In2B5N4As3 (Cm)

In2B5N4As3 was derived from In2Ga5P4As3 (Cm; itself made from GaP by substitution) by replacing P by N, then replacing Ga by B.

Structure relaxed by r2SCAN in a DFT program. Relaxed separately: the hybrid HSE06 and PBEsol.

Computing times, on virtual CPUs of a shared AMD EPYC server
Method | k-points | One run
r2SCAN | 10×10×5 | 2.3 min on 2 CPUs
PBEsol | 10×10×5 | 2.6 min on 1 CPU
r2SCAN+SOC | 10×10×5 | 6.5 min on 4 CPUs
HSE06 | 10×10×5 | 1.8 min on 16 CPUs
One run is the wall time to compute the 14-atom cell from scratch, at fixed geometry with those k-points, plus any analysis of its bands, orbitals and charges, which differs between methods.

An atom moved by 1.2 Å as the cell relaxed, so its bonds may not be those that it was built with. The cell's proportions changed by 68% as it relaxed. A machine-learned potential finds that this structure, once disturbed, distorts and gains at least 43 meV per atom. HSE06 tends to make a metal's bands too wide and its moments too large, so a GGA is often nearer to measurement. The density of states is a broadened average over interpolated bands, and can be 20% or more from the value at the Fermi level itself.

Monoclinic, Cm (No. 8), with a = 20.154 Å, b = 2.719 Å, c = 7.142 Å, β = 109.4°
N 2a (0.3635, 0, 0.481), 2a (0.6624, 0, 0.048), 2a (0.2786, 0, 0.117), 2a (0.7499, 0, 0.401)
B 2a (0.7354, 0, 0.158), 2a (0.3548, 0, 0.262), 2a (0.2247, 0, 0.461), 2a (0.8331, 0, 0.525), 2a (0.2724, 0, 0.899)
As 2a (0.1749, 0, 0.667), 2a (0.8449, 0, 0.842), 2a (0.9300, 0, 0.203)
In 2a (0.0825, 0, 0.060), 2a (0.4928, 0, 0.627)

Formation energy (eV/atom): r2SCAN gives −0.085, HSE06 gives −0.019, PBEsol gives −0.097
Volume per atom (Å³): r2SCAN gives 13.19, HSE06 gives 13.29, PBEsol gives 12.63
Density of states within 0.4 eV of E_F (states/eV per atom): r2SCAN gives 0.17, HSE06 gives 0.14, PBEsol gives 0.20
Highest phonon at Γ (cm⁻¹): r2SCAN gives 1202, PBEsol gives 1162

It has no band gap in r2SCAN. It has none in HSE06 either.

At 0 K, r2SCAN finds no imaginary vibration at the zone centre, though PBEsol finds almost no stiffness against one strain.